Relaxed structures: ScRuCoP2

In ScRuCoP2, every Sc atom was replaced by Ti, Zr or Hf. Each began in the structure of ScRuCoP2, and the atoms and the lattice relaxed within its symmetry.

ScRuCoP2 (I-4m2), relaxed in MS1 (VASP):
{"group": "I-4m2", "cell": {"a": 3.806, "c": 9.378}, "sites": [["Co", "2c", 0, 0.5, 0.25], ["P", "4e", 0, 0, 0.3828], ["Ru", "2d", 0, 0.5, 0.75], ["Sc", "2a", 0, 0, 0]]}

TiRuCoP2 (I-4m2), unstable to distortion according to a learned potential, relaxed in PBEsol (our DFT code):
{"group": "I-4m2", "cell": {"a": 3.702, "c": 9.37}, "sites": [["Co", "2c", 0, 0.5, 0.25], ["P", "4e", 0, 0, 0.3847], ["Ru", "2d", 0, 0.5, 0.75], ["Ti", "2a", 0, 0, 0]]}

TiRuCoP2 (I-4m2), unstable to distortion according to a learned potential, relaxed in MS1 (VASP):
{"group": "I-4m2", "cell": {"a": 3.722, "c": 9.332}, "sites": [["Co", "2c", 0, 0.5, 0.25], ["P", "4e", 0, 0, 0.3856], ["Ru", "2d", 0, 0.5, 0.75], ["Ti", "2a", 0, 0, 0]]}

TiRuCoP2 (I-4m2), unstable to distortion according to a learned potential, relaxed in r2SCAN+rVV10 (VASP):
{"group": "I-4m2", "cell": {"a": 3.715, "c": 9.381}, "sites": [["Co", "2c", 0, 0.5, 0.25], ["P", "4e", 0, 0, 0.3853], ["Ru", "2d", 0, 0.5, 0.75], ["Ti", "2a", 0, 0, 0]]}

ZrRuCoP2 (I-4m2), relaxed in PBEsol (our DFT code):
{"group": "I-4m2", "cell": {"a": 3.744, "c": 9.558}, "sites": [["Co", "2c", 0, 0.5, 0.25], ["P", "4e", 0, 0, 0.3831], ["Ru", "2d", 0, 0.5, 0.75], ["Zr", "2a", 0, 0, 0]]}

ZrRuCoP2 (I-4m2), relaxed in MS1 (VASP):
{"group": "I-4m2", "cell": {"a": 3.763, "c": 9.544}, "sites": [["Co", "2c", 0, 0.5, 0.25], ["P", "4e", 0, 0, 0.384], ["Ru", "2d", 0, 0.5, 0.75], ["Zr", "2a", 0, 0, 0]]}

ZrRuCoP2 (I-4m2), relaxed in r2SCAN+rVV10 (VASP):
{"group": "I-4m2", "cell": {"a": 3.76, "c": 9.572}, "sites": [["Co", "2c", 0, 0.5, 0.25], ["P", "4e", 0, 0, 0.3835], ["Ru", "2d", 0, 0.5, 0.75], ["Zr", "2a", 0, 0, 0]]}

HfRuCoP2 (I-4m2), relaxed in PBEsol (our DFT code):
{"group": "I-4m2", "cell": {"a": 3.744, "c": 9.463}, "sites": [["Co", "2c", 0, 0.5, 0.25], ["Hf", "2a", 0, 0, 0], ["P", "4e", 0, 0, 0.384], ["Ru", "2d", 0, 0.5, 0.75]]}

HfRuCoP2 (I-4m2), relaxed in MS1 (VASP):
{"group": "I-4m2", "cell": {"a": 3.757, "c": 9.423}, "sites": [["Co", "2c", 0, 0.5, 0.25], ["Hf", "2a", 0, 0, 0], ["P", "4e", 0, 0, 0.3851], ["Ru", "2d", 0, 0.5, 0.75]]}

HfRuCoP2 (I-4m2), relaxed in r2SCAN+rVV10 (VASP):
{"group": "I-4m2", "cell": {"a": 3.753, "c": 9.462}, "sites": [["Co", "2c", 0, 0.5, 0.25], ["Hf", "2a", 0, 0, 0], ["P", "4e", 0, 0, 0.3848], ["Ru", "2d", 0, 0.5, 0.75]]}

TiRuCoP2 (I-4m2), held on the lattice of ScRuCoP2, relaxed in r2SCAN (our DFT code):
{"group": "I-4m2", "cell": {"a": 3.799, "c": 9.421}, "sites": [["Co", "2c", 0, 0.5, 0.25], ["P", "4e", 0, 0, 0.3833], ["Ru", "2d", 0, 0.5, 0.75], ["Ti", "2a", 0, 0, 0]]}

TiRuCoP2 (I-4m2), held on the lattice of ScRuCoP2, relaxed in PBEsol (our DFT code):
{"group": "I-4m2", "cell": {"a": 3.78, "c": 9.385}, "sites": [["Co", "2c", 0, 0.5, 0.25], ["P", "4e", 0, 0, 0.3833], ["Ru", "2d", 0, 0.5, 0.75], ["Ti", "2a", 0, 0, 0]]}

TiRuCoP2 (I-4m2), held on the lattice of ScRuCoP2, relaxed in MS1 (VASP):
{"group": "I-4m2", "cell": {"a": 3.806, "c": 9.378}, "sites": [["Co", "2c", 0, 0.5, 0.25], ["P", "4e", 0, 0, 0.3845], ["Ru", "2d", 0, 0.5, 0.75], ["Ti", "2a", 0, 0, 0]]}

TiRuCoP2 (I-4m2), held on the lattice of ScRuCoP2, relaxed in r2SCAN+rVV10 (VASP):
{"group": "I-4m2", "cell": {"a": 3.797, "c": 9.402}, "sites": [["Co", "2c", 0, 0.5, 0.25], ["P", "4e", 0, 0, 0.3839], ["Ru", "2d", 0, 0.5, 0.75], ["Ti", "2a", 0, 0, 0]]}
